Relaxed structures: AgCo4Ni3

Biaxial strain was applied to AgCo4Ni3 in the (0001) plane. Positive strain is tensile. The atoms and the rest of the lattice relaxed, so that the only stress is the imposed one.

AgCo4Ni3 (P3m1), spin-polarized, relaxed in PBEsol (our DFT code):
{"group": "P3m1", "cell": {"a": 2.521, "c": 16.355}, "sites": [["Ag", "1a", 0, 0, 0.7499], ["Co", "1a", 0, 0, 0.0106], ["Co", "1a", 0, 0, 0.2508], ["Co", "1b", "1/3", "2/3", 0.1294], ["Co", "1c", "2/3", "1/3", 0.3696], ["Ni", "1a", 0, 0, 0.4889], ["Ni", "1b", "1/3", "2/3", 0.6097], ["Ni", "1c", "2/3", "1/3", 0.891]]}

AgCo4Ni3 (P3m1), spin-polarized, relaxed in BEEF-vdW (VASP):
{"group": "P3m1", "cell": {"a": 2.573, "c": 16.728}, "sites": [["Ag", "1a", 0, 0, 0.75], ["Co", "1a", 0, 0, 0.0117], ["Co", "1a", 0, 0, 0.2508], ["Co", "1b", "1/3", "2/3", 0.1298], ["Co", "1c", "2/3", "1/3", 0.3688], ["Ni", "1a", 0, 0, 0.488], ["Ni", "1b", "1/3", "2/3", 0.6087], ["Ni", "1c", "2/3", "1/3", 0.8922]]}

AgCo4Ni3 (P3m1), -0.75% biaxial strain in the (0001) plane, spin-polarized, relaxed in PBEsol (our DFT code):
{"group": "P3m1", "cell": {"a": 2.502, "c": 16.431}, "sites": [["Ag", "1a", 0, 0, 0.7499], ["Co", "1a", 0, 0, 0.0107], ["Co", "1a", 0, 0, 0.2508], ["Co", "1b", "1/3", "2/3", 0.1295], ["Co", "1c", "2/3", "1/3", 0.3695], ["Ni", "1a", 0, 0, 0.4889], ["Ni", "1b", "1/3", "2/3", 0.6097], ["Ni", "1c", "2/3", "1/3", 0.891]]}

AgCo4Ni3 (P3m1), -0.75% biaxial strain in the (0001) plane, spin-polarized, relaxed in BEEF-vdW (VASP):
{"group": "P3m1", "cell": {"a": 2.553, "c": 16.804}, "sites": [["Ag", "1a", 0, 0, 0.75], ["Co", "1a", 0, 0, 0.0117], ["Co", "1a", 0, 0, 0.2508], ["Co", "1b", "1/3", "2/3", 0.1298], ["Co", "1c", "2/3", "1/3", 0.3688], ["Ni", "1a", 0, 0, 0.488], ["Ni", "1b", "1/3", "2/3", 0.6087], ["Ni", "1c", "2/3", "1/3", 0.8923]]}

AgCo4Ni3 (P3m1), -0.75% biaxial strain in the (0001) plane, spin-polarized, relaxed in r2SCAN (VASP):
{"group": "P3m1", "cell": {"a": 2.52, "c": 16.589}, "sites": [["Ag", "1a", 0, 0, 0.7498], ["Co", "1a", 0, 0, 0.0106], ["Co", "1a", 0, 0, 0.2512], ["Co", "1b", "1/3", "2/3", 0.1291], ["Co", "1c", "2/3", "1/3", 0.3693], ["Ni", "1a", 0, 0, 0.4893], ["Ni", "1b", "1/3", "2/3", 0.6092], ["Ni", "1c", "2/3", "1/3", 0.8915]]}

AgCo4Ni3 (P3m1), -1.5% biaxial strain in the (0001) plane, spin-polarized, relaxed in PBEsol (our DFT code):
{"group": "P3m1", "cell": {"a": 2.483, "c": 16.507}, "sites": [["Ag", "1a", 0, 0, 0.75], ["Co", "1a", 0, 0, 0.0108], ["Co", "1a", 0, 0, 0.2508], ["Co", "1b", "1/3", "2/3", 0.1295], ["Co", "1c", "2/3", "1/3", 0.3695], ["Ni", "1a", 0, 0, 0.4888], ["Ni", "1b", "1/3", "2/3", 0.6096], ["Ni", "1c", "2/3", "1/3", 0.8911]]}

AgCo4Ni3 (P3m1), -1.5% biaxial strain in the (0001) plane, spin-polarized, relaxed in BEEF-vdW (VASP):
{"group": "P3m1", "cell": {"a": 2.534, "c": 16.877}, "sites": [["Ag", "1a", 0, 0, 0.75], ["Co", "1a", 0, 0, 0.0117], ["Co", "1a", 0, 0, 0.2508], ["Co", "1b", "1/3", "2/3", 0.1298], ["Co", "1c", "2/3", "1/3", 0.3688], ["Ni", "1a", 0, 0, 0.488], ["Ni", "1b", "1/3", "2/3", 0.6087], ["Ni", "1c", "2/3", "1/3", 0.8923]]}

AgCo4Ni3 (P3m1), -1.5% biaxial strain in the (0001) plane, spin-polarized, relaxed in r2SCAN (VASP):
{"group": "P3m1", "cell": {"a": 2.501, "c": 16.669}, "sites": [["Ag", "1a", 0, 0, 0.7498], ["Co", "1a", 0, 0, 0.0106], ["Co", "1a", 0, 0, 0.2512], ["Co", "1b", "1/3", "2/3", 0.1291], ["Co", "1c", "2/3", "1/3", 0.3693], ["Ni", "1a", 0, 0, 0.4893], ["Ni", "1b", "1/3", "2/3", 0.6091], ["Ni", "1c", "2/3", "1/3", 0.8916]]}

AgCo4Ni3 (P3m1), -2.25% biaxial strain in the (0001) plane, spin-polarized, relaxed in PBEsol (our DFT code):
{"group": "P3m1", "cell": {"a": 2.464, "c": 16.583}, "sites": [["Ag", "1a", 0, 0, 0.75], ["Co", "1a", 0, 0, 0.0109], ["Co", "1a", 0, 0, 0.2508], ["Co", "1b", "1/3", "2/3", 0.1295], ["Co", "1c", "2/3", "1/3", 0.3694], ["Ni", "1a", 0, 0, 0.4887], ["Ni", "1b", "1/3", "2/3", 0.6095], ["Ni", "1c", "2/3", "1/3", 0.8912]]}

AgCo4Ni3 (P3m1), -2.25% biaxial strain in the (0001) plane, spin-polarized, relaxed in BEEF-vdW (VASP):
{"group": "P3m1", "cell": {"a": 2.515, "c": 16.95}, "sites": [["Ag", "1a", 0, 0, 0.75], ["Co", "1a", 0, 0, 0.0117], ["Co", "1a", 0, 0, 0.2508], ["Co", "1b", "1/3", "2/3", 0.1299], ["Co", "1c", "2/3", "1/3", 0.3687], ["Ni", "1a", 0, 0, 0.4879], ["Ni", "1b", "1/3", "2/3", 0.6086], ["Ni", "1c", "2/3", "1/3", 0.8923]]}

AgCo4Ni3 (P3m1), -2.25% biaxial strain in the (0001) plane, spin-polarized, relaxed in r2SCAN (VASP):
{"group": "P3m1", "cell": {"a": 2.482, "c": 16.751}, "sites": [["Ag", "1a", 0, 0, 0.7498], ["Co", "1a", 0, 0, 0.0107], ["Co", "1a", 0, 0, 0.2512], ["Co", "1b", "1/3", "2/3", 0.1292], ["Co", "1c", "2/3", "1/3", 0.3693], ["Ni", "1a", 0, 0, 0.4892], ["Ni", "1b", "1/3", "2/3", 0.609], ["Ni", "1c", "2/3", "1/3", 0.8916]]}

AgCo4Ni3 (P3m1), -2.25% biaxial strain in the (0001) plane, other dimensions held, spin-polarized, relaxed in PBEsol (our DFT code):
{"group": "P3m1", "cell": {"a": 2.464, "c": 16.355}, "sites": [["Ag", "1a", 0, 0, 0.75], ["Co", "1a", 0, 0, 0.0104], ["Co", "1a", 0, 0, 0.2508], ["Co", "1b", "1/3", "2/3", 0.1293], ["Co", "1c", "2/3", "1/3", 0.3697], ["Ni", "1a", 0, 0, 0.4892], ["Ni", "1b", "1/3", "2/3", 0.6101], ["Ni", "1c", "2/3", "1/3", 0.8905]]}

AgCo4Ni3 (P3m1), -2.25% biaxial strain in the (0001) plane, other dimensions held, spin-polarized, relaxed in BEEF-vdW (VASP):
{"group": "P3m1", "cell": {"a": 2.515, "c": 16.729}, "sites": [["Ag", "1a", 0, 0, 0.75], ["Co", "1a", 0, 0, 0.0113], ["Co", "1a", 0, 0, 0.2508], ["Co", "1b", "1/3", "2/3", 0.1297], ["Co", "1c", "2/3", "1/3", 0.3691], ["Ni", "1a", 0, 0, 0.4884], ["Ni", "1b", "1/3", "2/3", 0.6093], ["Ni", "1c", "2/3", "1/3", 0.8915]]}

AgCo4Ni3 (P3m1), -2.25% biaxial strain in the (0001) plane, other dimensions held, spin-polarized, relaxed in r2SCAN (VASP):
{"group": "P3m1", "cell": {"a": 2.482, "c": 16.51}, "sites": [["Ag", "1a", 0, 0, 0.7498], ["Co", "1a", 0, 0, 0.0103], ["Co", "1a", 0, 0, 0.2512], ["Co", "1b", "1/3", "2/3", 0.129], ["Co", "1c", "2/3", "1/3", 0.3696], ["Ni", "1a", 0, 0, 0.4896], ["Ni", "1b", "1/3", "2/3", 0.6097], ["Ni", "1c", "2/3", "1/3", 0.8909]]}
